MgY4Zn2Al (R-3m)

The starting structure is a calculated one from the Alexandria database (agm004792603).

Method
r2SCAN: meta-GGA DFT, gave the structure
HSE06: hybrid DFT, relaxed for itself

Computing times, on virtual CPUs of a shared AMD EPYC server
Method | k-points | One run
r2SCAN | 8×8×8 | 60 s on 1 CPU
r2SCAN+D3(BJ) | 8×8×8 | 63 s on 1 CPU
HSE06 | 7×7×7 | 1.7 min on 8 CPUs
HISS | 7×7×7 | 1.7 min on 8 CPUs
One run is the wall time to compute the 8-atom cell from scratch, at fixed geometry with those k-points, plus any analysis of its bands, orbitals and charges, which differs between methods.

The resistivity is only the part that phonons cause in a perfect, ordered crystal, by the Boltzmann equation with harmonic phonons and no thermal expansion. In tests, half of 74 compounds measured 1.1 to 2 times r2SCAN's value, or 1.2 to 2.1 times PBEsol's, in part from their defects. A quarter measured more, carbides often several times as much, and a few about a third less than was computed. With a mean free path under about 3 nm a real metal's resistivity begins to saturate. That is left out, and may be why PBEsol puts titanium's and vanadium's about 25% high. Vanadium's is 60% high in r2SCAN, which makes its coupling too strong. The mean over directions is the inverse of the mean conductivity, and is near a polycrystal's value. HSE06 tends to make a metal's bands too wide and its moments too large, so a GGA is often nearer to measurement.

Structure
The crystal is trigonal (R-3m). Its primitive cell in extended XYZ format, in Å:
8
Lattice="-5.1426 0 0 2.5713 -4.4536 0 2.5713 1.4845 8.429" pbc="T T T"
Mg 0 0 0
Al 2.571 -1.485 4.215
Zn 0 0 6.499
Zn 0 -2.969 1.93
Y 0 0 3.248
Y 0 -2.969 5.181
Y -2.571 -1.485 1.153
Y 2.571 -1.485 7.276

Properties
Formation energy (eV/atom): r2SCAN gives −0.334, HSE06 gives −0.355
Volume per atom (Å³): r2SCAN gives 24.13, HSE06 gives 24.32
Resistivity from phonons at 300 K (mean over directions), in μΩ cm: r2SCAN gives 48.2

It has no band gap in r2SCAN, and the states at the Fermi level are mainly Y d. It has none in HSE06 or HISS either.

Stability
At 0 K, r2SCAN finds no imaginary vibration in a supercell of 64 atoms.